Crystal record: Sr2Sc4S5O3 (Amm2)

This crystal was modelled from SrSc2O4 (Cmcm) by replacing 62.5% of the O by S in an ordered pattern.

We optimised the atoms and lattice with plane-wave r2SCAN in VASP, keeping the symmetry. We then ran the hybrid HSE06 (VASP) on the result. For comparison we relaxed it with PBEsol (GPAW).

Computing times, on virtual CPUs of a shared Intel Xeon server
Method | k-points | One run
r2SCAN (VASP) | 8×8×2 | not given
r2SCAN (GPAW) | 8×8×2 | 2 h on 8 CPUs
PBEsol (GPAW) | 8×8×2 | 12 min on 8 CPUs
mBJ (VASP) | 8×8×2 | not given
rMS-RPBEl (VASP) | 8×8×2 | not given
HSE06 (VASP) | 4×4×1 | not given
One run is the wall time to compute the 14-atom cell from scratch, at fixed geometry with those k-points, plus any analysis of its bands, orbitals and charges, which differs between methods.

A machine-learned potential finds that this structure, once disturbed, distorts and gains at least 11 meV per atom. The formation energy's elemental references include the S8 molecule.

The crystal is orthorhombic (Amm2). Its primitive cell in fractional coordinates:
a, b, c = 6.251, 6.251, 12.065 Å; α, β, γ = 90°, 90°, 146.91°
S 0.0002 0.9998 0.9964
S 0.0002 0.9998 0.5036
S 0.5643 0.4357 0.25
S 0.7297 0.2703 0.624
S 0.7297 0.2703 0.876
O 0.4318 0.5682 0.75
O 0.2592 0.7408 0.4028
O 0.2592 0.7408 0.0972
Sc 0.6644 0.3356 0.0704
Sc 0.3709 0.6291 0.9117
Sc 0.3709 0.6291 0.5883
Sc 0.6644 0.3356 0.4296
Sr 0.8771 0.1229 0.25
Sr 0.0779 0.9221 0.75

At 0 K, the machine-learned potential MACE-MPA-0 finds it unstable, with imaginary vibration at the zone centre (down to 31i cm⁻¹).

Band gap (eV): r2SCAN gives 1.51, HSE06 gives 2.18, PBEsol gives 1.07
Formation energy (eV/atom): r2SCAN gives −2.672, PBEsol gives −2.452
Volume per atom (Å³): r2SCAN gives 18.39, PBEsol gives 17.73
Harmonic-mean electron mass (m_e): r2SCAN gives 0.656, PBEsol gives 0.594

In r2SCAN the gap is indirect; the valence edge is mainly S p; the conduction edge is mainly Sc d.